Ti2Ta3NbMn6 (I4mm)

Ti2Ta3NbMn6 was built from TiNb2Mn3 (P4/mmm) by replacing 75% of the Nb by Ta in an ordered pattern.

We optimised the atoms and lattice with plane-wave PBEsol in VASP, keeping the symmetry. We then ran GAM (VASP) on the result. For comparison we relaxed it with the machine-learned potential MACE-MPA-0.

Computing times, on virtual CPUs of a shared Intel Xeon server
Method | k-points | One run
PBEsol (VASP) | 7×7×7 | 2.6 min on 12 CPUs
GAM (VASP) | 7×7×7 | 7.8 min on 6 CPUs
MACE-MPA-0 | n/a | under 1 s on 1 CPU
One run is the wall time to compute the 12-atom cell from scratch, at fixed geometry with those k-points, plus any analysis of its bands, orbitals and charges, which differs between methods.

In a related crystal, the spin moment per atom still moved on a denser k-mesh. The formation energy's elemental references include antiferromagnetic fcc Mn. GAM is a nonseparable gradient functional of the Minnesota family, made for molecules, including those with transition metals. The spins were started parallel, and another order may lie lower.

data_Ti2Ta3NbMn6
_symmetry_space_group_name_H-M 'I4mm'
_symmetry_Int_Tables_number 107
_cell_length_a 4.244
_cell_length_b 4.244
_cell_length_c 17.961
_cell_angle_alpha 90
_cell_angle_beta 90
_cell_angle_gamma 90
loop_
_atom_site_label
_atom_site_fract_x
_atom_site_fract_y
_atom_site_fract_z
Ti1 0 0 0.0002
Ti2 0 0 0.4999
Mn1 0 0.5 0.25
Mn2 0 0.5 0.0822
Mn3 0 0.5 0.4177
Ta1 0 0 0.1649
Ta2 0 0 0.6646
Ta3 0 0 0.3352
Nb1 0 0 0.8354

Formation energy (eV/atom): PBEsol gives −0.279, MACE-MPA-0 gives −0.288
Spin moment per atom (μB): PBEsol gives 0.05, GAM gives 0.13
Volume per atom (Å³): PBEsol gives 13.48, MACE-MPA-0 gives 14.03
Bulk modulus (GPa): MACE-MPA-0 gives 236

It has no band gap in PBEsol, and the states at the Fermi level are mainly Mn d.

At 0 K, MACE-MPA-0 finds no imaginary vibration in a supercell of 48 atoms.